Crystal record: HfVSe4 (P21/c)

This crystal was modelled from HfVO4 (P21; itself made from VO2 by substitution) by replacing O by Se.

We optimised the atoms and lattice with plane-wave PBEsol in our DFT code, keeping the symmetry. We then ran PBEsol+U (VASP; U = 3.1 eV on V d) and r2SCAN (our DFT code) on the result.

Computing times, on virtual CPUs of a shared Intel Xeon (Granite Rapids) server
Method | k-points | One run
PBEsol (our DFT code) | 5×5×5 | 1.9 min on 6 CPUs
PBEsol+U (VASP) | 5×5×5 | not given
r2SCAN (our DFT code) | 5×5×5 | 2.4 min on 4 CPUs
HSE06 (our DFT code) | 3×3×3 | 8.6 min on 8 CPUs
One run is the wall time to compute the 12-atom cell from scratch, at fixed geometry with those k-points, plus any analysis of its bands, orbitals and charges, which differs between methods.

The density of states is a broadened average over interpolated bands, and can be 20% or more from the value at the Fermi level itself. Bulk HfVSe4 was computed with parallel spins. At its relaxed geometry under PBEsol, the lower of two antiparallel starts ends about 40 meV per magnetic atom higher, and no other order was tried.

Formation energy (eV/atom): PBEsol gives −0.848
Spin moment per atom (μB): PBEsol gives 0.17, PBEsol+U gives 0.20, r2SCAN gives 0.18
Volume per atom (Å³): PBEsol gives 21.32
Density of states within 0.4 eV of E_F (states/eV per atom): PBEsol gives 0.47, PBEsol+U gives 0.42, r2SCAN gives 0.40

It has no band gap in PBEsol, and the states at the Fermi level are mainly V d and Se p.

The crystal is monoclinic (P21/c). Its primitive cell in extended XYZ format, in Å:
12
Lattice="6.6779 0 -0.1725 0 6.4208 0 -2.6667 0 6.0353" pbc="T T T"
Se 0.451 2.302 0.908
Se 3.56 5.512 4.955
Se 0.322 4.207 5.196
Se 3.689 0.996 0.667
Se 1.655 5.425 2.178
Se 2.356 2.214 3.684
Se -0.882 0.908 3.926
Se 4.894 4.119 1.937
V 2.672 3.21 1.423
V 1.339 0 4.44
Hf -2 3.21 4.526
Hf -0.667 0 1.509